Relaxed structures: Sr2MgMoO6

In Sr2MgMoO6, one O atom in 24 (site 1 of 3) was replaced by H, S or Cl. All runs used one cell of 40 atoms, in which the atoms and the lattice relaxed.

Sr2MgMoO6 (P-1), relaxed in r2SCAN:
{"group": "P-1", "cell": {"a": 5.559, "b": 5.559, "c": 5.592, "alpha": 60.21, "beta": 60.21, "gamma": 90.0}, "sites": [["Mg", "1a", 0, 0, 0], ["Mo", "1e", 0.5, 0.5, 0], ["O", "2i", 0.2239, 0.2944, 0.0001], ["O", "2i", 0.2581, 0.2602, 0.482], ["O", "2i", 0.2954, 0.777, 0.9981], ["Sr", "2i", 0.2499, 0.7499, 0.5]]}

Sr2MgMoO6 (P-1), relaxed in HSE06:
{"group": "P-1", "cell": {"a": 5.552, "b": 5.552, "c": 5.582, "alpha": 119.81, "beta": 119.81, "gamma": 90.0}, "sites": [["Mg", "1a", 0, 0, 0], ["Mo", "1e", 0.5, 0.5, 0], ["O", "2i", 0.2248, 0.7037, 0.9977], ["O", "2i", 0.2617, 0.2591, 0.5204], ["O", "2i", 0.2951, 0.2259, 0.9999], ["Sr", "2i", 0.2502, 0.7501, 0.5]]}

H substituting for O (site 1 of 3) in Sr2MgMoO6 (P-1), 1 in 24, spin-polarized, relaxed in PBEsol:
40
Lattice="-5.5329 -5.5345 0.0025 0.0004 -0.0014 -7.9485 8.2996 -2.767 3.9736" pbc="T T T"
O -2.679 -2.837 -6.057
Sr -2.775 -5.556 -5.931
O -0.036 -5.496 -5.911
Sr 0.026 -2.736 -5.937
O 1.563 -6.648 -3.978
Mo -5.525 -5.53 -3.972
Mo -0.008 -5.53 -3.973
Mo 5.442 -5.489 -3.973
O -1.563 -4.436 -3.968
O 3.935 -4.439 -3.967
O 6.691 -4.062 -3.975
O 1.121 -3.981 -3.971
Mg -2.753 -2.781 -3.973
Mg 2.762 -2.757 -3.974
O 4.442 -1.584 -3.976
O -1.134 -1.539 -3.973
O 1.545 -1.138 -3.98
Sr -2.777 -5.557 -2.013
O -0.03 -5.505 -2.034
Sr 0.026 -2.735 -2.008
Sr 5.545 -2.74 -1.956
O 2.76 -8.281 -1.926
Sr 2.692 -5.526 -1.93
O -2.691 -2.828 -1.89
O 2.779 -2.771 -1.928
O 1.216 -7.156 0.007
O -1.646 -6.73 0.004
O 3.894 -6.745 0.001
Mg 0.006 -5.559 0.002
Mg -5.519 -5.531 0.003
O -3.771 -4.371 0.002
O 1.578 -4.282 0
H -1.225 -3.857 -0.005
O 4.304 -3.921 -0.006
Mo 2.767 -2.75 0
O 1.218 -1.636 0.006
O 2.77 -8.288 1.93
Sr 2.694 -5.525 1.932
O 2.787 -2.782 1.928
Sr 5.544 -2.742 1.955

H substituting for O (site 1 of 3) in Sr2MgMoO6 (P-1), 1 in 24, spin-polarized, relaxed in r2SCAN:
40
Lattice="-5.5636 -5.5654 0.0023 0.0002 -0.0014 -7.9567 8.3414 -2.7782 3.978" pbc="T T T"
O -2.696 -2.853 -6.066
Sr -2.794 -5.587 -5.935
O -0.037 -5.527 -5.916
Sr 0.025 -2.753 -5.94
O 1.535 -6.718 -3.981
Mo -5.556 -5.562 -3.976
Mo -0.01 -5.558 -3.977
Mo 5.472 -5.514 -3.977
O -1.537 -4.421 -3.972
O 3.991 -4.425 -3.971
O 6.753 -4.108 -3.978
O 1.162 -4.035 -3.976
Mg -2.77 -2.795 -3.977
Mg 2.774 -2.77 -3.978
O 4.425 -1.555 -3.979
O -1.175 -1.515 -3.978
O 1.519 -1.176 -3.983
Sr -2.795 -5.587 -2.018
O -0.031 -5.535 -2.038
Sr 0.024 -2.752 -2.014
Sr 5.571 -2.748 -1.96
O 2.773 -8.327 -1.925
Sr 2.708 -5.553 -1.936
O -2.705 -2.845 -1.889
O 2.792 -2.785 -1.928
O 1.25 -7.161 0.007
O -1.627 -6.795 0.003
O 3.945 -6.812 0.001
Mg -5.551 -5.564 0.002
Mg 0.01 -5.591 0.002
O -3.831 -4.362 0.001
O 1.555 -4.273 0
O 4.293 -3.969 -0.005
H -1.264 -3.914 -0.004
Mo 2.779 -2.764 0
O 1.256 -1.614 0.006
O 2.78 -8.333 1.929
Sr 2.71 -5.552 1.938
O 2.8 -2.794 1.929
Sr 5.571 -2.75 1.96

H substituting for O (site 1 of 3) in Sr2MgMoO6 (P-1), 1 in 24, spin-polarized, relaxed in HSE06 (doubtful):
40
Lattice="-5.5479 -5.5481 0.0019 -0.0001 -0.0016 -7.9532 8.3281 -2.7794 3.9764" pbc="T T T"
O -2.691 -2.846 -6.075
Sr 0.035 -2.743 -5.954
Sr -2.787 -5.578 -5.947
O -0.031 -5.518 -5.905
O 1.531 -6.681 -3.978
Mo -5.537 -5.55 -3.975
Mo -0.007 -5.543 -3.975
Mo 5.458 -5.498 -3.975
O -1.525 -4.433 -3.973
O 3.992 -4.43 -3.972
O 6.738 -4.122 -3.976
O 1.144 -4.03 -3.975
Mg -2.761 -2.789 -3.976
Mg 2.767 -2.762 -3.976
O 4.438 -1.554 -3.977
O -1.155 -1.51 -3.976
O 1.51 -1.158 -3.979
Sr -2.787 -5.577 -2.003
O -0.027 -5.522 -2.046
Sr 0.035 -2.742 -1.997
O 2.767 -8.305 -1.916
Sr 2.707 -5.539 -1.922
O -2.696 -2.84 -1.876
O 2.786 -2.782 -1.931
Sr 5.553 -2.746 -1.946
O 1.266 -7.154 0.004
O -1.612 -6.796 0.002
O 3.938 -6.812 0.001
Mg 0.02 -5.585 0.002
Mg -5.537 -5.543 0.002
O -3.801 -4.342 0.001
O 1.559 -4.255 0
O 4.287 -3.969 -0.003
H -1.261 -3.904 -0.002
Mo 2.777 -2.761 0
O 1.259 -1.603 0.003
O 2.772 -8.309 1.92
Sr 2.708 -5.538 1.924
O 2.791 -2.787 1.931
Sr 5.553 -2.746 1.946

S substituting for O (site 1 of 3) in Sr2MgMoO6 (P-1), 1 in 24, relaxed in PBEsol:
40
Lattice="-5.5607 -5.5336 0.0038 0.0021 -0.0011 -7.9261 8.5364 -2.9624 3.9608" pbc="T T T"
Sr -2.714 -5.576 -5.991
O 0.217 -5.763 -5.854
O 0.022 -0.046 -5.876
Sr 0.201 -2.716 -5.823
O 1.7 -6.808 -3.973
Mo 0.112 -5.66 -3.96
Mo 5.506 -5.538 -3.962
O -1.456 -4.502 -3.951
O 1.196 -4.076 -3.96
O 6.711 -4.073 -3.966
Mg 8.494 -2.966 -3.966
Mg 2.849 -2.815 -3.964
O -1.099 -1.574 -3.96
O 4.517 -1.649 -3.966
O 1.583 -1.184 -3.978
Mo 0.042 -0.016 -3.963
O 3.976 -4.491 -3.948
O 0.234 -5.782 -2.069
O 5.583 -5.61 -2.063
Sr 0.208 -2.71 -2.105
O 0.052 -0.06 -2.051
Sr 2.896 -5.732 -1.973
Sr 5.67 -2.876 -1.958
Sr -2.723 -5.581 -1.934
O 2.831 -2.818 -1.914
O 1.469 -7.398 0.016
O 4.133 -6.987 -0.001
Mg 0.278 -5.828 0.002
Mg 5.747 -5.704 0.002
O 1.869 -4.492 -0.005
O -4.012 -4.218 0.007
S -1.114 -3.979 -0.012
O 4.464 -4.023 -0.013
Mo 2.893 -2.894 0
O 1.364 -1.682 0.013
O 4.126 -1.437 0.005
O 2.845 -2.847 1.914
Sr 2.892 -5.722 1.974
Sr 5.661 -2.874 1.956
O 5.555 -5.595 2.064

S substituting for O (site 1 of 3) in Sr2MgMoO6 (P-1), 1 in 24, relaxed in r2SCAN:
40
Lattice="-5.5809 -5.5614 0.0034 0.0013 -0.0009 -7.9385 8.5765 -2.9861 3.9679" pbc="T T T"
Sr -2.733 -5.622 -5.979
O 0.225 -5.804 -5.859
O 0.028 -0.043 -5.882
Sr 0.182 -2.739 -5.835
O 1.681 -6.878 -3.977
Mo 0.12 -5.693 -3.967
Mo 5.542 -5.567 -3.968
O -1.425 -4.491 -3.959
O 4.044 -4.475 -3.957
O 1.235 -4.13 -3.97
O 6.78 -4.125 -3.969
Mg 8.537 -2.981 -3.971
Mg 2.859 -2.835 -3.969
O 4.493 -1.614 -3.967
O -1.139 -1.544 -3.969
O 1.554 -1.225 -3.98
Mo 0.037 -0.014 -3.97
O 0.243 -5.813 -2.075
O 5.619 -5.644 -2.067
Sr 0.186 -2.737 -2.108
O 0.044 -0.056 -2.057
Sr 2.917 -5.757 -1.974
Sr -2.74 -5.626 -1.958
Sr 5.7 -2.9 -1.959
O 2.84 -2.846 -1.915
O 1.515 -7.404 0.012
O 4.195 -7.07 0.002
Mg 0.286 -5.864 0.002
Mg 5.773 -5.739 0.002
O 1.858 -4.499 0.001
O -4.065 -4.19 0.003
O 4.455 -4.089 -0.009
S -1.148 -4.045 -0.009
Mo 2.907 -2.916 0
O 1.401 -1.665 0.01
O 4.182 -1.499 -0.001
O 2.856 -2.859 1.915
Sr 2.914 -5.751 1.979
Sr 5.695 -2.898 1.96
O 5.602 -5.628 2.069

Cl substituting for O (site 1 of 3) in Sr2MgMoO6 (P-1), 1 in 24, spin-polarized, relaxed in PBEsol:
40
Lattice="-5.5519 -5.5219 0.0046 0.0032 -0.0011 -7.958 8.503 -2.9369 3.9756" pbc="T T T"
Sr -2.724 -5.571 -5.967
O 0.151 -5.685 -5.898
O 0.018 -0.025 -5.909
Sr 0.219 -2.69 -5.804
O 1.691 -6.77 -3.993
Mo 0.105 -5.642 -3.976
Mo -5.513 -5.527 -3.976
Mo 5.425 -5.498 -3.977
O -1.468 -4.483 -3.961
O 3.917 -4.508 -3.958
O 1.203 -4.059 -3.969
O 6.693 -4.088 -3.985
Mg 8.483 -2.953 -3.984
Mg 2.849 -2.8 -3.981
O 4.527 -1.666 -3.992
O -1.104 -1.568 -3.974
O 1.586 -1.193 -3.996
Sr 0.233 -2.674 -2.155
O 0.164 -5.727 -2.057
O 5.608 -5.631 -2.084
O 0.055 -0.039 -2.05
Sr -2.733 -5.578 -1.983
Sr 5.667 -2.862 -1.96
Sr 2.844 -5.696 -1.94
O 2.837 -2.803 -1.931
O 1.424 -7.358 0.019
O -1.516 -6.857 0.017
O 4.109 -6.935 -0.005
Mg 0.248 -5.825 0.003
Mg 5.73 -5.681 0.001
O 1.807 -4.461 -0.011
O -3.881 -4.286 0.009
O 4.446 -3.99 -0.016
Cl -1.035 -3.915 -0.022
Mo 2.866 -2.862 0
O 1.304 -1.7 0.015
Sr 2.843 -5.682 1.939
O 2.845 -2.85 1.93
Sr 5.657 -2.862 1.953
O 5.564 -5.611 2.084

Cl substituting for O (site 1 of 3) in Sr2MgMoO6 (P-1), 1 in 24, spin-polarized, relaxed in r2SCAN (doubtful):
40
Lattice="-5.564 -5.5274 0.0008 -0.0025 -0.001 -7.9946 8.5627 -2.9784 4" pbc="T T T"
Sr -2.76 -5.594 -5.976
O 0.036 -0.037 -5.977
O 0.155 -5.738 -5.914
Sr 0.238 -2.674 -5.825
O 1.692 -6.801 -3.988
Mo 0.121 -5.665 -3.995
Mo -5.526 -5.533 -3.996
Mo 5.448 -5.523 -3.996
O -1.441 -4.474 -4.001
O 3.952 -4.541 -4.009
O 1.232 -4.102 -4.013
O 6.728 -4.143 -3.992
Mg 8.53 -2.986 -3.994
Mg 2.873 -2.823 -3.996
O 4.545 -1.667 -3.976
O -1.141 -1.534 -4
O 1.602 -1.253 -3.987
Sr 0.229 -2.688 -2.173
O 0.171 -5.696 -2.076
O 5.625 -5.658 -2.112
Sr -2.758 -5.591 -2.017
O 0.018 -0.029 -2.018
Sr 2.862 -5.75 -1.919
O 2.881 -2.896 -1.926
Sr 5.737 -2.88 -1.934
O 1.471 -7.331 -0.004
O 4.205 -7.025 0.006
O -1.473 -6.917 -0.022
Mg 0.264 -5.838 0.002
Mg 5.78 -5.722 0.002
O 1.823 -4.467 0.021
O -3.899 -4.261 -0.002
O 4.47 -4.053 0.01
Cl -1.043 -3.94 0.014
Mo 2.898 -2.888 0
O 1.36 -1.715 -0.009
Sr 2.862 -5.762 1.93
Sr 5.739 -2.881 1.944
O 2.894 -2.845 1.927
O 5.65 -5.669 2.117
